Relaxed structures: Ca2IrZn6

Films of Ca2IrZn6 were cut with (0001) or (10-10) faces. Each has the bulk's composition, and bare surfaces. Indices refer to the conventional cell of the ordered crystal (P-3m1). The in-plane lattice was held at the bulk's, and all atoms relaxed.

Ca2IrZn6 (P-3m1), relaxed in PBEsol (Quantum ESPRESSO):
{"group": "P-3m1", "cell": {"a": 5.484, "c": 5.968}, "sites": [["Ca", "2d", "1/3", "2/3", 0.1277], ["Ir", "1a", 0, 0, 0], ["Zn", "6i", 0.1732, 0.3463, 0.6678]]}

The (0001) surface of Ca2IrZn6 (P-3m1), 11.9 Å film, relaxed in r2SCAN (VASP):
18
Lattice="5.5374 0 0 -2.7687 4.7955 0 0 0 22.8597" pbc="T T F"
Zn 1.443 0.833 6.427
Zn 4.094 0.833 6.427
Zn 2.769 3.129 6.427
Ca 0 3.197 7.749
Ir 0 0 8.329
Ca 2.769 1.598 9.241
Zn 0 1.632 10.414
Zn -1.355 3.979 10.414
Zn 1.355 3.979 10.414
Zn 1.413 0.816 12.446
Zn 4.124 0.816 12.446
Zn 2.769 3.163 12.446
Ca 0 3.197 13.619
Ir 0 0 14.531
Ca 2.769 1.598 15.111
Zn 0 1.666 16.433
Zn -1.326 3.962 16.433
Zn 1.326 3.962 16.433

The (0001) surface of Ca2IrZn6 (P-3m1), 11.9 Å film, relaxed in PBEsol (Quantum ESPRESSO):
18
Lattice="5.4838 0 0 -2.7419 4.7491 0 0 0 22.8597" pbc="T T F"
Zn 1.427 0.824 6.452
Zn 4.057 0.824 6.452
Zn 2.742 3.102 6.452
Ca 0 3.166 7.779
Ir 0 0 8.366
Ca 2.742 1.583 9.243
Zn 0 1.625 10.423
Zn -1.335 3.937 10.423
Zn 1.335 3.937 10.423
Zn 1.407 0.812 12.436
Zn 4.077 0.812 12.436
Zn 2.742 3.125 12.436
Ca 0 3.166 13.617
Ir 0 0 14.494
Ca 2.742 1.583 15.081
Zn 0 1.647 16.408
Zn -1.315 3.925 16.408
Zn 1.315 3.925 16.408

The (10-10) surface of Ca2IrZn6 (P-3m1), 9.6 Å film, relaxed in r2SCAN (VASP):
18
Lattice="5.5374 0 0 0 6.0262 0 0 0 21.1045" pbc="T T F"
Ca 0 0.971 6.54
Zn 2.769 2.172 6.857
Zn 1.371 4.224 7.197
Zn 4.166 4.224 7.197
Ir 2.769 0.103 8.217
Zn 1.29 2.086 9.072
Zn 4.247 2.086 9.072
Ca 0 5.286 9.696
Zn 2.769 4.068 9.75
Ca 2.769 0.74 11.409
Zn 0 1.959 11.354
Zn 1.478 3.94 12.032
Zn 4.059 3.94 12.032
Ir 0 5.923 12.887
Zn 1.397 1.802 13.908
Zn 4.14 1.802 13.908
Zn 0 3.854 14.248
Ca 2.769 5.055 14.565

The (10-10) surface of Ca2IrZn6 (P-3m1), 9.6 Å film, relaxed in PBEsol (Quantum ESPRESSO):
18
Lattice="5.4838 0 0 0 5.9684 0 0 0 21.1045" pbc="T T F"
Ca 0 0.95 6.589
Zn 2.742 2.148 6.854
Zn 1.341 4.175 7.222
Zn 4.143 4.175 7.222
Ir 2.742 0.099 8.234
Zn 1.278 2.072 9.079
Zn 4.206 2.072 9.079
Ca 0 5.234 9.707
Zn 2.742 4.029 9.767
Zn 0 1.939 11.337
Ca 2.742 0.734 11.397
Zn 1.464 3.896 12.025
Zn 4.02 3.896 12.025
Ir 0 5.869 12.871
Zn 1.401 1.793 13.882
Zn 4.083 1.793 13.882
Zn 0 3.82 14.25
Ca 2.742 5.018 14.516
